Crystal record: Mn3Fe3SnGe (P-6m2)

Mn3Fe3SnGe was built from Mn3Fe3Ge2 (P-6m2) by making a 1 + 1 superlattice of Ge and Sn (0001) planes.

Method
VASP relaxed the cell in PBEsol, with PBE PAW potentials (Mn_pv, Fe, Ge_d, Sn_d), a 500 eV cutoff, Gaussian smearing of 0.1 eV. That geometry also served for SCAN (VASP). A copy was also relaxed with the machine-learned potential MACE-MPA-0.

Computing times, on virtual CPUs of a shared server
Method | k-points | One run
PBEsol (VASP) | 9×9×9 | 2.5 min on 4 CPUs
SCAN (VASP) | 9×9×9 | 2.6 min on 16 CPUs
MACE-MPA-0 | n/a | under 1 s on 1 CPU
One run is the wall time to compute the 8-atom cell from scratch, at fixed geometry with those k-points, plus any analysis of its bands, orbitals and charges, which differs between methods.

The density of states is a broadened average over interpolated bands, and can be 20% or more from the value at the Fermi level itself. The formation energy's elemental references include antiferromagnetic fcc Mn. Bulk Mn3Fe3SnGe (1 + 1 superlattice) was computed with parallel spins. At its relaxed geometry under PBEsol, one antiparallel start ends about 95 meV per magnetic atom higher, and no other order was tried.

Structure
The crystal is hexagonal, P-6m2 (No. 187), with a = 5.234 Å, c = 4.150 Å. Its sites are Mn 3j (0.0294, 0.5147, 0); Fe 3k (0.1740, 0.3480, 1/2); Sn 1f (2/3, 1/3, 1/2); Ge 1a (0, 0, 0).

Properties
Property | Method and value
Formation energy (eV/atom) | PBEsol gives 0.008, MACE-MPA-0 gives 0.038
Spin moment per atom (μB) | PBEsol gives 1.31, SCAN gives 1.82
Volume per atom (Å³) | PBEsol gives 12.31, MACE-MPA-0 gives 12.99
Bulk modulus (GPa) | MACE-MPA-0 gives 89
Density of states within 0.4 eV of E_F (states/eV per atom) | PBEsol gives 0.95, SCAN gives 0.74

It has no band gap in PBEsol, and the states at the Fermi level are mainly Fe d and Mn d.

Stability
At 0 K, MACE-MPA-0 finds no imaginary vibration in a supercell of 64 atoms.